Relaxed structures from a DFT study of Si on Zr's site in ZrO2 (P21/c)

They can include metastable forms and reference structures, such as a clean host or a free molecule. Learned potentials proposed many of the starting structures, and made any amorphous part.

A periodic cell (O48SiZr23, charge +2), relaxed in HSE06:
72
Lattice="6.0144 -5.2253 -5.2696 6.0144 5.2253 -5.2696 3.4302 0 10.5104" pbc="T T T"
O 8.661 1.029 -7.176
Zr 10.266 -0.32 -6.782
Zr 7.421 2.422 -6.42
O 9.001 -1.696 -6.004
O 10.932 1.319 -5.429
O 6.222 -1.161 -5.202
O 11.325 -1.337 -5.108
O 6.299 4.401 -4.916
O 7.977 -3.672 -4.545
O 8.131 1.759 -4.465
Zr 9.775 -2.458 -4.169
Zr 9.837 2.799 -4.199
Zr 4.721 2.893 -4.122
Zr 12.022 0.104 -3.775
Zr 6.938 0.239 -3.784
O 8.604 -0.967 -3.43
O 5.984 -4.112 -2.9
O 5.371 1.235 -2.816
O 10.483 1.296 -2.815
O 5.744 -1.435 -2.586
O 10.981 -1.348 -2.532
O 5.641 3.678 -2.378
O 12.858 1.01 -2.025
O 7.678 0.828 -1.862
O 2.569 0.954 -1.906
Zr 4.22 -0.203 -1.59
Zr 9.403 -0.22 -1.571
Zr 14.546 -0.115 -1.563
Zr 6.444 -2.724 -1.162
Zr 6.503 2.324 -1.108
O 8.227 -1.794 -0.845
O 8.237 3.41 -0.811
O 3.014 -1.597 -0.664
O 7.506 -4.472 -0.587
O 10.118 1.274 -0.173
O 4.907 1.226 -0.126
O 5.435 -1.319 0.081
O 10.561 -1.244 0.085
O 7.428 -3.699 0.625
O 12.491 1.666 0.662
O 7.263 1.662 0.79
Zr 9.096 -2.322 1.069
Zr 8.948 2.828 1.098
Si 1.063 0.284 1.364
Zr 6.046 0.219 1.51
Zr 11.259 0.27 1.483
O 7.729 -0.993 1.826
O 7.74 4.296 1.836
O 12.894 -0.907 1.87
O 2.268 -0.567 2.097
O 9.702 -3.852 2.391
O 4.444 1.322 2.507
O 9.692 1.344 2.456
O 4.798 -1.355 2.697
O 10.113 -1.293 2.698
O 10.079 3.917 2.804
O 6.847 0.945 3.348
Zr 8.547 -0.166 3.686
Zr 3.393 -0.231 3.828
Zr 5.626 -2.834 4.113
Zr 10.752 -2.822 4.055
Zr 5.711 2.416 4.145
O 7.256 -1.572 4.484
O 7.419 3.603 4.507
O 9.065 -3.688 4.862
O 4.141 1.298 5.096
O 9.272 1.418 5.07
O 4.499 -1.26 5.379
O 6.466 1.733 6.01
Zr 8.136 -2.376 6.214
Zr 5.254 0.237 6.743
O 6.849 -0.978 7.121

A periodic cell (O48SiZr23, charge +1, net moment 1 μB), relaxed in HSE06:
72
Lattice="6.0144 -5.2253 -5.2696 6.0144 5.2253 -5.2696 3.4302 0 10.5104" pbc="T T T"
O 8.593 0.918 -7.135
Zr 10.246 -0.268 -6.777
Zr 7.403 2.369 -6.406
O 9.033 -1.762 -5.961
O 10.935 1.284 -5.488
O 6.241 -1.199 -5.159
O 11.379 -1.28 -5.128
O 6.204 4.358 -4.844
O 8.129 1.696 -4.49
O 7.836 -3.888 -4.36
Zr 9.787 2.866 -4.18
Zr 9.897 -2.372 -4.135
Zr 12.099 0.247 -3.761
Zr 6.919 0.227 -3.749
O 8.595 -0.987 -3.421
O 5.545 -4.072 -2.991
O 10.494 1.342 -2.818
O 5.384 1.363 -2.758
O 5.792 -1.411 -2.527
O 10.982 -1.343 -2.536
O 5.931 3.933 -2.458
O 7.593 -4.484 -1.889
O 7.699 0.867 -1.854
O 12.823 0.942 -1.899
O 2.542 0.911 -1.827
Zr 9.414 -0.227 -1.553
Zr 4.244 -0.231 -1.545
Zr 14.568 -0.126 -1.507
Zr 6.506 -2.867 -1.169
Zr 6.535 2.359 -1.09
O 8.216 -1.755 -0.838
O 3.039 -1.7 -0.772
O 8.223 3.487 -0.785
O 10.086 1.266 -0.159
O 4.91 1.272 -0.119
O 5.375 -1.278 0.111
O 10.54 -1.265 0.095
O 7.276 -3.535 0.715
O 12.434 1.678 0.741
O 7.257 1.704 0.783
Zr 8.962 -2.393 1.056
Zr 8.958 2.856 1.128
Zr 6.051 0.212 1.505
Zr 11.218 0.22 1.484
O 2.435 -0.872 1.839
O 7.747 -0.921 1.832
O 12.896 -0.97 1.915
Si 0.905 -0.01 1.869
O 7.77 4.337 1.851
O 9.694 -3.892 2.391
O 4.469 1.34 2.485
O 9.681 1.329 2.468
O 4.852 -1.327 2.733
O 10.084 -1.339 2.718
O 10.084 3.887 2.837
O 6.837 0.94 3.375
Zr 8.517 -0.201 3.715
Zr 3.378 -0.209 3.752
Zr 10.734 -2.827 4.036
Zr 5.615 -2.82 4.15
Zr 5.677 2.406 4.162
O 7.258 -1.612 4.486
O 7.406 3.564 4.504
O 9.06 -3.652 4.828
O 4.098 1.279 5.08
O 9.237 1.372 5.1
O 4.506 -1.271 5.418
O 6.436 1.725 6.023
Zr 8.146 -2.436 6.292
Zr 8.159 2.906 6.361
Zr 5.257 0.223 6.756
O 6.915 -0.922 7.111

A periodic cell (O48SiZr23), relaxed in HSE06:
72
Lattice="6.0144 -5.2253 -5.2696 6.0144 5.2253 -5.2696 3.4302 0 10.5104" pbc="T T T"
O 8.488 0.854 -7.101
Zr 10.265 -0.236 -6.815
Zr 7.418 2.359 -6.402
O 9.022 -1.748 -6.003
O 10.942 1.24 -5.376
O 6.235 -1.187 -5.168
O 11.372 -1.308 -5.096
O 6.417 4.451 -4.76
O 8.029 -3.717 -4.54
O 8.142 1.735 -4.471
Zr 9.823 -2.407 -4.177
Zr 9.89 2.769 -4.207
Zr 4.727 2.913 -4.085
Zr 6.923 0.229 -3.759
Zr 12.089 0.19 -3.758
O 8.634 -0.937 -3.444
O 5.367 1.288 -2.782
O 10.518 1.318 -2.783
O 5.15 -3.806 -2.672
O 10.991 -1.354 -2.504
O 5.854 -1.342 -2.546
O 5.666 3.742 -2.375
O 7.548 -4.502 -2.184
O 2.552 0.906 -1.879
O 7.702 0.877 -1.853
O 12.859 0.957 -1.926
Zr 4.253 -0.242 -1.567
Zr 9.394 -0.245 -1.554
Zr 14.584 -0.102 -1.524
Zr 6.437 -2.897 -1.217
Zr 6.487 2.352 -1.103
O 8.214 -1.806 -0.891
O 3.092 -1.75 -0.81
O 8.187 3.532 -0.814
O 10.064 1.259 -0.158
O 4.919 1.232 -0.135
O 5.423 -1.321 0.091
O 10.516 -1.284 0.097
O 7.325 -3.657 0.6
O 7.257 1.7 0.785
O 12.393 1.693 0.752
Zr 8.935 -2.417 1.022
Zr 8.95 2.845 1.115
Si 1.449 0.143 1.472
Zr 6.05 0.21 1.5
Zr 11.18 0.212 1.49
O 2.711 -0.868 1.749
O 7.732 -0.951 1.811
O 12.862 -0.924 1.855
O 7.774 4.311 1.867
O 9.685 -3.895 2.384
O 4.474 1.327 2.477
O 9.634 1.341 2.461
O 10.058 -1.344 2.714
O 4.915 -1.346 2.762
O 10.103 3.895 2.843
O 6.846 0.946 3.372
Zr 3.406 -0.233 3.735
Zr 8.527 -0.214 3.721
Zr 10.752 -2.831 4.072
Zr 5.632 -2.834 4.166
Zr 5.703 2.415 4.158
O 7.253 -1.61 4.474
O 7.479 3.589 4.536
O 9.052 -3.673 4.873
O 4.125 1.26 5.058
O 9.248 1.395 5.115
O 4.489 -1.275 5.408
O 6.445 1.751 6.036
Zr 8.14 -2.438 6.338
Zr 5.26 0.229 6.753
O 6.912 -0.924 7.094

A periodic cell (O48SiZr23, charge -1, net moment 1 μB), relaxed in HSE06:
72
Lattice="6.0144 -5.2253 -5.2696 6.0144 5.2253 -5.2696 3.4302 0 10.5104" pbc="T T T"
O 8.48 0.845 -7.071
Zr 10.258 -0.219 -6.826
Zr 7.306 -2.856 -6.374
Zr 7.308 2.417 -6.361
O 9.037 -1.747 -6.014
O 10.909 1.267 -5.322
O 6.169 3.841 -5.289
O 6.246 -1.289 -5.126
O 11.396 -1.266 -5.12
O 8.104 -3.566 -4.428
O 8.085 1.764 -4.428
Zr 9.851 -2.358 -4.168
Zr 9.817 2.801 -4.183
Zr 6.9 0.208 -3.742
Zr 12.072 0.219 -3.72
O 8.635 -0.896 -3.431
O 5.353 1.302 -2.77
O 10.491 1.343 -2.747
O 5.209 -3.782 -2.596
O 5.852 -1.32 -2.507
O 10.953 -1.334 -2.507
O 5.69 3.775 -2.434
O 7.723 -4.305 -1.95
O 12.836 0.913 -1.874
O 2.528 0.877 -1.825
O 7.681 0.893 -1.835
Zr 4.24 -0.231 -1.546
Zr 9.372 -0.226 -1.527
Zr 14.588 -0.219 -1.525
Zr 6.418 -2.828 -1.107
Zr 6.467 2.388 -1.128
O 3.063 -1.752 -0.797
O 8.185 -1.735 -0.816
O 8.207 3.533 -0.827
O 4.92 1.263 -0.13
O 10.063 1.268 -0.129
O 5.381 -1.285 0.116
O 10.496 -1.277 0.129
O 7.27 -3.566 0.724
O 7.247 1.722 0.79
O 12.39 1.7 0.786
Zr 8.946 -2.404 1.079
Zr 8.96 2.839 1.093
Zr 6.061 0.234 1.517
Zr 11.192 0.219 1.543
Si 1.482 0.391 1.73
O 7.74 -0.923 1.825
O 12.883 -0.898 1.831
O 2.677 -0.768 1.799
O 7.765 4.31 1.842
O 9.675 -3.898 2.44
O 4.497 1.348 2.497
O 9.604 1.348 2.493
O 10.125 3.881 2.693
O 4.928 -1.353 2.753
O 10.061 -1.363 2.753
O 6.817 0.903 3.407
Zr 8.516 -0.243 3.746
Zr 3.466 -0.236 3.78
Zr 5.641 -2.856 4.169
Zr 5.649 2.408 4.17
O 7.294 -1.685 4.475
O 7.258 3.582 4.482
O 9.097 -3.829 4.968
O 9.207 1.222 5.13
O 4.073 1.26 5.119
O 4.527 -1.272 5.375
O 6.41 1.718 6.04
Zr 8.15 -2.478 6.368
Zr 8.15 2.892 6.352
Zr 5.247 0.216 6.779
O 6.933 -0.919 7.096

A periodic cell (O48SiZr23, charge -2), relaxed in HSE06:
72
Lattice="6.0144 -5.2253 -5.2696 6.0144 5.2253 -5.2696 3.4302 0 10.5104" pbc="T T T"
O 8.453 0.818 -7.056
Zr 10.256 -0.217 -6.813
Zr 7.331 -2.871 -6.356
Zr 7.309 2.411 -6.367
O 9.037 -1.726 -6.021
O 10.919 1.251 -5.293
O 6.258 -1.301 -5.122
O 11.404 -1.271 -5.11
O 8.158 -3.53 -4.449
O 8.073 1.787 -4.417
Zr 9.841 -2.366 -4.168
Zr 9.818 2.828 -4.17
Zr 4.732 -2.493 -4.135
Zr 6.904 0.205 -3.745
Zr 12.056 0.221 -3.713
O 8.649 -0.872 -3.432
O 5.352 1.277 -2.776
O 10.48 1.361 -2.733
O 5.114 -3.736 -2.531
O 5.878 -1.327 -2.512
O 10.949 -1.32 -2.495
O 5.621 3.721 -2.404
O 7.745 -4.269 -1.94
O 12.826 0.915 -1.872
O 2.545 0.869 -1.837
O 7.678 0.892 -1.831
Zr 4.254 -0.249 -1.548
Zr 9.372 -0.222 -1.52
Zr 14.582 -0.221 -1.539
Zr 6.44 -2.859 -1.11
Zr 6.461 2.376 -1.118
O 3.059 -1.753 -0.8
O 8.188 -1.72 -0.802
O 8.198 3.531 -0.836
O 4.927 1.253 -0.131
O 10.06 1.272 -0.123
O 5.386 -1.286 0.115
O 10.497 -1.272 0.137
O 7.274 -3.563 0.745
O 7.253 1.719 0.798
O 12.384 1.708 0.796
Zr 8.957 -2.409 1.083
Zr 8.962 2.844 1.084
Zr 6.064 0.225 1.525
Zr 11.193 0.217 1.545
Si 1.385 0.344 1.653
O 7.753 -0.921 1.829
O 12.88 -0.888 1.822
O 2.781 -0.731 1.801
O 7.762 4.312 1.841
O 9.69 -3.91 2.426
O 4.529 1.366 2.501
O 9.6 1.354 2.492
O 10.141 3.882 2.67
O 10.066 -1.372 2.755
O 4.985 -1.345 2.765
O 6.835 0.907 3.414
Zr 3.432 -0.214 3.747
Zr 8.525 -0.253 3.751
Zr 5.639 -2.843 4.172
Zr 5.647 2.411 4.163
O 7.295 -1.678 4.484
O 7.215 3.61 4.489
O 9.07 -3.808 4.919
O 9.211 1.195 5.133
O 4.082 1.271 5.117
O 9.543 3.775 5.15
O 4.519 -1.267 5.363
O 6.418 1.714 6.038
Zr 8.133 2.885 6.351
Zr 5.249 0.205 6.77
O 6.947 -0.927 7.09

A periodic cell (O48SiZr23, charge +1, net moment 1 μB), relaxed in HSE06:
72
Lattice="6.0144 -5.2253 -5.2696 6.0144 5.2253 -5.2696 3.4302 0 10.5104" pbc="T T T"
O 8.509 0.822 -7.107
Zr 10.313 -0.23 -6.851
Zr 7.384 -2.803 -6.436
Zr 7.443 2.31 -6.433
O 9.057 -1.748 -6.039
O 10.93 1.256 -5.379
O 6.232 -1.238 -5.16
O 11.393 -1.287 -5.132
O 6.38 4.738 -4.756
O 8.042 -3.6 -4.501
O 8.109 1.768 -4.471
Zr 9.856 -2.384 -4.175
Zr 9.864 2.784 -4.206
Zr 4.665 2.849 -4.085
Zr 6.923 0.219 -3.76
Zr 12.071 0.209 -3.779
O 8.65 -0.908 -3.467
O 5.345 1.267 -2.782
O 10.515 1.328 -2.786
O 5.178 -3.797 -2.674
O 11 -1.354 -2.522
O 5.836 -1.326 -2.532
O 5.692 3.725 -2.432
O 7.577 -4.45 -2.137
O 2.539 0.903 -1.855
O 7.692 0.872 -1.863
O 12.852 0.929 -1.925
Zr 9.392 -0.243 -1.565
Zr 14.535 -0.178 -1.612
Zr 4.252 -0.226 -1.541
Zr 6.436 -2.863 -1.19
Zr 6.49 2.354 -1.119
O 8.212 -1.79 -0.884
O 3.086 -1.761 -0.826
O 8.204 3.513 -0.837
O 10.064 1.249 -0.167
O 4.916 1.249 -0.127
O 5.411 -1.307 0.101
O 10.527 -1.297 0.083
O 7.313 -3.63 0.624
O 7.255 1.697 0.786
O 12.375 1.707 0.772
Zr 8.937 -2.414 1.027
Zr 8.957 2.809 1.09
Zr 6.055 0.207 1.508
Zr 11.187 0.193 1.475
Si 1.481 0.272 1.523
O 2.695 -0.809 1.726
O 7.744 -0.946 1.817
O 12.875 -0.928 1.832
O 7.772 4.305 1.823
O 9.661 -3.889 2.424
O 4.488 1.341 2.492
O 9.642 1.315 2.456
O 10.082 -1.354 2.716
O 4.907 -1.348 2.761
O 10.097 3.867 2.827
O 6.834 0.902 3.404
Zr 3.414 -0.237 3.744
Zr 8.534 -0.231 3.717
Zr 5.677 2.397 4.147
Zr 5.63 -2.845 4.161
O 7.322 -1.709 4.461
O 7.496 3.526 4.516
O 9.057 -3.81 4.952
O 4.11 1.249 5.079
O 9.252 1.37 5.11
O 4.504 -1.284 5.402
O 6.408 1.741 6.059
Zr 8.094 -2.402 6.397
Zr 5.217 0.216 6.775
O 6.895 -0.908 7.097

A periodic cell (O48SiZr23, charge +4), relaxed in DD-RSH-CAM:
72
Lattice="6.0144 -5.2253 -5.2696 6.0144 5.2253 -5.2696 3.4302 0 10.5104" pbc="T T T"
O 8.696 0.986 -7.157
Zr 10.278 -0.258 -6.787
Zr 7.353 -2.783 -6.437
Zr 7.454 2.411 -6.418
O 9.027 -1.711 -6.007
O 10.981 1.295 -5.457
O 11.333 -1.356 -5.193
O 6.198 -1.179 -5.187
O 6.153 4.348 -5.013
O 8.16 1.742 -4.485
O 7.975 -3.737 -4.442
Zr 9.946 2.638 -4.273
Zr 9.764 -2.478 -4.162
Si 6.626 -4.681 -4.146
Zr 12.085 0.035 -3.801
Zr 6.941 0.254 -3.76
O 8.592 -0.976 -3.437
O 5.639 -3.908 -2.974
O 7.355 4.749 -2.9
O 10.56 1.216 -2.836
O 5.402 1.447 -2.757
O 10.975 -1.418 -2.586
O 5.752 -1.286 -2.565
O 6.226 3.966 -2.453
O 12.9 0.978 -2.033
O 7.718 0.828 -1.874
O 2.568 0.983 -1.889
Zr 9.433 -0.243 -1.591
Zr 14.542 -0.177 -1.603
Zr 4.2 -0.169 -1.539
Zr 6.469 -2.648 -1.195
Zr 6.582 2.291 -1.058
O 8.25 -1.788 -0.844
O 8.278 3.397 -0.803
O 7.503 -4.434 -0.631
O 3.028 -1.586 -0.626
O 10.155 1.256 -0.19
O 4.93 1.208 -0.083
O 5.472 -1.349 0.075
O 10.576 -1.268 0.09
O 7.418 -3.696 0.596
O 12.488 1.653 0.65
O 7.306 1.614 0.769
Zr 9.085 -2.331 1.078
Zr 9.011 2.773 1.092
Zr 6.041 0.188 1.524
Zr 11.306 0.229 1.471
O 7.722 -1.023 1.847
O 7.779 4.253 1.812
O 13.053 -0.942 1.917
O 9.763 1.307 2.44
O 9.685 -3.844 2.454
O 4.393 1.254 2.533
O 4.626 -1.386 2.639
O 10.134 -1.308 2.703
O 10.096 3.886 2.786
O 6.837 0.909 3.328
Zr 8.548 -0.193 3.674
Zr 3.373 -0.226 3.907
Zr 5.648 -2.87 4.092
Zr 5.675 2.365 4.126
O 7.362 3.545 4.44
O 7.272 -1.622 4.47
O 9.211 -3.825 5.055
O 4.122 1.273 5.143
O 9.293 1.404 5.054
O 4.51 -1.243 5.361
O 6.469 1.694 5.976
Zr 8.069 -2.305 6.277
Zr 8.142 2.845 6.255
Zr 5.229 0.247 6.779
O 6.83 -0.955 7.166

A periodic cell (O48SiZr23, charge +3, net moment 1 μB), relaxed in DD-RSH-CAM:
72
Lattice="6.0144 -5.2253 -5.2696 6.0144 5.2253 -5.2696 3.4302 0 10.5104" pbc="T T T"
O 8.677 1.02 -7.201
Zr 10.282 -0.329 -6.812
Zr 7.451 2.402 -6.421
O 9.02 -1.708 -6.002
O 10.984 1.288 -5.456
O 6.205 -1.204 -5.198
O 11.334 -1.35 -5.12
O 6.223 4.329 -4.939
O 8 -3.655 -4.515
O 8.175 1.724 -4.49
Zr 9.948 2.652 -4.281
Si 6.731 -4.701 -4.151
Zr 9.796 -2.463 -4.16
Zr 4.721 2.866 -4.125
Zr 12.079 0.044 -3.782
Zr 6.952 0.225 -3.788
O 8.611 -0.989 -3.425
O 5.757 -3.997 -2.965
O 5.391 1.246 -2.816
O 10.562 1.227 -2.833
O 5.75 -1.383 -2.585
O 10.989 -1.398 -2.541
O 5.663 3.693 -2.394
O 12.923 0.985 -2.032
O 7.708 0.833 -1.895
O 2.58 0.965 -1.903
Zr 4.221 -0.204 -1.569
Zr 9.415 -0.24 -1.586
Zr 14.554 -0.194 -1.579
Zr 6.472 -2.691 -1.193
Zr 6.509 2.311 -1.133
O 8.235 3.431 -0.88
O 8.237 -1.791 -0.842
O 7.529 -4.446 -0.64
O 3.033 -1.603 -0.637
O 10.14 1.275 -0.207
O 4.923 1.207 -0.122
O 5.475 -1.347 0.057
O 10.55 -1.257 0.09
O 7.438 -3.722 0.593
O 12.502 1.644 0.623
O 7.285 1.642 0.748
Zr 9.084 -2.329 1.074
Zr 8.974 2.78 1.056
Zr 6.059 0.204 1.5
Zr 11.275 0.255 1.468
O 7.723 -1.009 1.833
O 7.776 4.248 1.828
O 12.889 -0.945 1.873
O 1.947 -0.256 2.128
O 9.698 -3.841 2.438
O 9.709 1.331 2.426
O 4.427 1.27 2.51
O 4.7 -1.392 2.642
O 10.108 -1.295 2.704
O 10.095 3.898 2.8
O 6.844 0.921 3.326
Zr 8.552 -0.175 3.681
Zr 3.413 -0.216 3.864
Zr 10.794 -2.785 4.043
Zr 5.653 -2.867 4.081
Zr 5.715 2.385 4.155
O 7.282 -1.62 4.468
O 7.398 3.562 4.493
O 9.244 -3.85 5.045
O 4.144 1.279 5.126
O 9.305 1.389 5.057
O 4.502 -1.258 5.357
O 6.473 1.69 6
Zr 8.083 -2.339 6.258
Zr 5.239 0.238 6.77
O 6.83 -0.992 7.147

A periodic cell (O48SiZr23, charge +2), relaxed in DD-RSH-CAM:
72
Lattice="6.0144 -5.2253 -5.2696 6.0144 5.2253 -5.2696 3.4302 0 10.5104" pbc="T T T"
O 8.669 1.017 -7.188
Zr 10.247 -0.341 -6.771
Zr 7.441 2.409 -6.433
O 8.986 -1.694 -5.987
O 10.957 1.316 -5.43
O 6.204 -1.138 -5.202
O 11.306 -1.333 -5.086
O 6.272 4.449 -4.887
O 7.962 -3.673 -4.559
O 8.159 1.736 -4.489
Zr 9.769 -2.463 -4.165
Zr 9.887 2.745 -4.23
Zr 4.719 2.896 -4.122
Zr 12.034 0.084 -3.753
Zr 6.949 0.247 -3.791
O 8.592 -0.997 -3.403
O 5.986 -4.075 -2.899
O 5.388 1.224 -2.827
O 10.507 1.274 -2.823
O 5.722 -1.434 -2.579
O 10.974 -1.35 -2.515
O 5.607 3.659 -2.358
O 12.87 1.014 -2.031
O 7.699 0.847 -1.884
O 2.573 0.962 -1.917
Zr 4.21 -0.203 -1.597
Zr 9.401 -0.228 -1.567
Zr 14.549 -0.113 -1.548
Zr 6.45 -2.714 -1.172
Zr 6.514 2.314 -1.111
O 8.214 -1.773 -0.818
O 8.22 3.421 -0.784
O 3.026 -1.605 -0.658
O 7.545 -4.431 -0.635
O 10.134 1.268 -0.188
O 4.921 1.224 -0.14
O 5.44 -1.328 0.088
O 10.547 -1.252 0.097
O 7.45 -3.736 0.598
O 12.492 1.67 0.659
O 7.269 1.646 0.775
Zr 9.085 -2.325 1.072
Zr 8.944 2.828 1.105
Si 1.045 0.314 1.38
Zr 6.046 0.218 1.506
Zr 11.267 0.265 1.474
O 7.721 -1.001 1.843
O 12.887 -0.916 1.881
O 7.735 4.277 1.861
O 2.217 -0.508 2.15
O 9.713 -3.857 2.379
O 9.707 1.337 2.443
O 4.459 1.317 2.49
O 4.774 -1.375 2.691
O 10.1 -1.299 2.701
O 10.07 3.911 2.826
O 6.855 0.955 3.334
Zr 8.543 -0.164 3.68
Zr 3.381 -0.239 3.825
Zr 10.751 -2.827 4.046
Zr 5.632 -2.835 4.112
Zr 5.715 2.41 4.149
O 7.24 -1.555 4.488
O 7.414 3.614 4.525
O 9.051 -3.649 4.83
O 4.161 1.291 5.083
O 9.292 1.443 5.062
O 4.483 -1.268 5.393
O 6.478 1.73 6.003
Zr 8.128 -2.356 6.202
Zr 5.255 0.24 6.734
O 6.842 -0.97 7.124

A periodic cell (O48SiZr23, charge +1, net moment 1 μB), relaxed in DD-RSH-CAM:
72
Lattice="6.0144 -5.2253 -5.2696 6.0144 5.2253 -5.2696 3.4302 0 10.5104" pbc="T T T"
O 8.612 0.929 -7.164
Zr 10.24 -0.274 -6.772
Zr 7.415 2.357 -6.421
O 9.021 -1.753 -5.947
O 10.957 1.28 -5.509
O 11.364 -1.279 -5.112
O 6.228 -1.192 -5.148
O 6.192 4.371 -4.817
O 8.15 1.664 -4.524
O 7.84 -3.892 -4.369
Zr 9.769 2.874 -4.172
Zr 9.902 -2.365 -4.13
Zr 6.928 0.233 -3.753
Zr 12.103 0.251 -3.764
O 8.587 -1.002 -3.399
O 5.572 -4.066 -3.008
O 10.509 1.344 -2.833
O 5.402 1.364 -2.771
O 5.777 -1.417 -2.516
O 10.966 -1.342 -2.521
O 5.921 3.945 -2.437
O 7.601 -4.475 -1.911
O 7.719 0.895 -1.879
O 12.834 0.959 -1.924
O 2.55 0.924 -1.835
Zr 9.408 -0.229 -1.551
Zr 4.236 -0.24 -1.544
Zr 14.561 -0.123 -1.501
Zr 6.507 -2.872 -1.172
Zr 6.544 2.357 -1.092
O 8.199 -1.734 -0.816
O 3.022 -1.683 -0.75
O 8.209 3.507 -0.748
O 10.11 1.264 -0.174
O 4.928 1.276 -0.135
O 5.35 -1.275 0.129
O 10.526 -1.27 0.104
O 7.291 -3.555 0.694
O 12.45 1.66 0.717
O 7.273 1.682 0.762
Zr 8.955 -2.39 1.054
Zr 8.951 2.861 1.138
Zr 6.053 0.216 1.502
Zr 11.229 0.219 1.476
O 12.89 -0.989 1.933
O 2.405 -0.913 1.875
O 7.733 -0.938 1.857
Si 0.897 -0.023 1.881
O 7.757 4.324 1.876
O 9.715 -3.89 2.372
O 4.484 1.337 2.469
O 9.702 1.325 2.452
O 4.836 -1.326 2.747
O 10.071 -1.337 2.726
O 10.065 3.885 2.858
O 6.852 0.959 3.356
Zr 8.508 -0.201 3.72
Zr 3.368 -0.219 3.754
Zr 10.727 -2.824 4.025
Zr 5.621 -2.823 4.147
Zr 5.681 2.402 4.162
O 7.246 -1.595 4.506
O 7.393 3.585 4.526
O 9.057 -3.639 4.802
O 4.112 1.276 5.061
O 9.253 1.385 5.087
O 4.491 -1.272 5.436
O 6.45 1.71 6.005
Zr 8.146 -2.439 6.284
Zr 8.159 2.916 6.361
Zr 5.267 0.225 6.753
O 6.903 -0.939 7.132

A periodic cell (O48SiZr23), relaxed in DD-RSH-CAM:
72
Lattice="6.0144 -5.2253 -5.2696 6.0144 5.2253 -5.2696 3.4302 0 10.5104" pbc="T T T"
O 8.497 0.865 -7.128
Zr 10.252 -0.233 -6.811
Zr 7.427 2.353 -6.414
O 9.007 -1.73 -5.98
O 10.956 1.242 -5.383
O 6.214 -1.179 -5.155
O 11.353 -1.305 -5.076
O 6.406 4.476 -4.712
O 8.053 -3.745 -4.569
O 8.166 1.701 -4.504
Zr 9.822 -2.404 -4.174
Zr 9.889 2.765 -4.209
Zr 4.723 2.918 -4.076
Zr 6.93 0.229 -3.764
Zr 12.093 0.194 -3.762
O 8.622 -0.962 -3.418
O 5.385 1.28 -2.797
O 10.535 1.316 -2.793
O 5.144 -3.794 -2.666
O 10.978 -1.355 -2.488
O 5.842 -1.339 -2.537
O 5.626 3.724 -2.348
O 7.554 -4.49 -2.213
O 12.872 0.978 -1.951
O 2.567 0.924 -1.906
O 7.718 0.9 -1.879
Zr 9.389 -0.251 -1.552
Zr 4.25 -0.248 -1.571
Zr 14.575 -0.095 -1.524
Zr 6.434 -2.902 -1.223
Zr 6.491 2.346 -1.104
O 8.197 -1.783 -0.861
O 3.082 -1.735 -0.793
O 8.176 3.546 -0.795
O 10.083 1.254 -0.174
O 4.939 1.229 -0.149
O 5.411 -1.325 0.103
O 10.5 -1.288 0.111
O 7.335 -3.672 0.582
O 12.408 1.673 0.727
O 7.269 1.681 0.768
Zr 8.924 -2.416 1.027
Zr 8.942 2.848 1.12
Si 1.477 0.142 1.461
Zr 6.055 0.211 1.498
Zr 11.182 0.214 1.484
O 7.721 -0.965 1.836
O 2.704 -0.885 1.766
O 12.849 -0.938 1.872
O 7.762 4.296 1.887
O 9.7 -3.897 2.371
O 9.649 1.342 2.446
O 4.49 1.323 2.461
O 10.045 -1.343 2.728
O 4.901 -1.348 2.776
O 10.081 3.896 2.867
O 6.857 0.963 3.355
Zr 3.402 -0.237 3.74
Zr 8.521 -0.217 3.725
Zr 10.76 -2.831 4.064
Zr 5.638 -2.838 4.162
Zr 5.71 2.416 4.157
O 7.242 -1.594 4.491
O 7.476 3.614 4.561
O 9.062 -3.66 4.858
O 4.144 1.261 5.04
O 9.265 1.407 5.103
O 4.471 -1.275 5.422
O 6.456 1.737 6.014
Zr 8.132 -2.438 6.336
Zr 5.266 0.234 6.746
O 6.896 -0.941 7.109

A periodic cell (O48SiZr23, charge -1, net moment 1 μB), relaxed in DD-RSH-CAM:
72
Lattice="6.0144 -5.2253 -5.2696 6.0144 5.2253 -5.2696 3.4302 0 10.5104" pbc="T T T"
O 8.489 0.86 -7.095
Zr 10.247 -0.217 -6.827
Zr 7.306 -2.854 -6.381
Zr 7.309 2.416 -6.362
O 9.023 -1.723 -5.993
O 10.918 1.273 -5.324
O 6.138 3.812 -5.297
O 6.234 -1.301 -5.112
O 11.383 -1.262 -5.108
O 8.137 -3.58 -4.456
O 8.096 1.746 -4.449
Zr 9.855 -2.347 -4.167
Zr 9.815 2.798 -4.187
Zr 6.902 0.204 -3.745
Zr 12.076 0.221 -3.723
O 8.622 -0.916 -3.406
O 5.365 1.293 -2.785
O 10.505 1.342 -2.758
O 5.21 -3.777 -2.592
O 5.842 -1.314 -2.497
O 10.936 -1.332 -2.496
O 5.65 3.752 -2.417
O 7.751 -4.272 -1.973
O 7.695 0.915 -1.862
O 12.849 0.934 -1.9
O 2.543 0.899 -1.848
Zr 4.237 -0.238 -1.548
Zr 9.365 -0.228 -1.523
Zr 14.577 -0.225 -1.522
Zr 6.413 -2.826 -1.11
Zr 6.47 2.379 -1.128
O 3.048 -1.728 -0.773
O 8.165 -1.711 -0.789
O 8.194 3.55 -0.809
O 4.937 1.262 -0.143
O 10.078 1.269 -0.14
O 5.37 -1.291 0.126
O 10.475 -1.279 0.142
O 7.283 -3.587 0.7
O 7.262 1.7 0.771
O 12.405 1.681 0.763
Zr 8.938 -2.403 1.082
Zr 8.954 2.84 1.094
Zr 6.067 0.237 1.515
Zr 11.197 0.222 1.537
Si 1.54 0.415 1.728
O 2.684 -0.765 1.819
O 7.726 -0.944 1.851
O 12.869 -0.913 1.85
O 7.751 4.289 1.867
O 9.692 -3.898 2.426
O 4.517 1.349 2.486
O 9.62 1.35 2.482
O 10.11 3.887 2.699
O 4.919 -1.355 2.769
O 10.046 -1.361 2.767
O 6.833 0.922 3.388
Zr 3.469 -0.241 3.794
Zr 8.508 -0.248 3.753
Zr 5.647 -2.861 4.167
Zr 5.653 2.411 4.165
O 7.281 -1.667 4.499
O 7.226 3.612 4.509
O 9.11 -3.828 4.954
O 9.226 1.208 5.118
O 4.09 1.261 5.107
O 4.513 -1.273 5.386
O 6.424 1.698 6.018
Zr 8.145 -2.482 6.37
Zr 8.13 2.889 6.356
Zr 5.25 0.214 6.78
O 6.92 -0.939 7.115
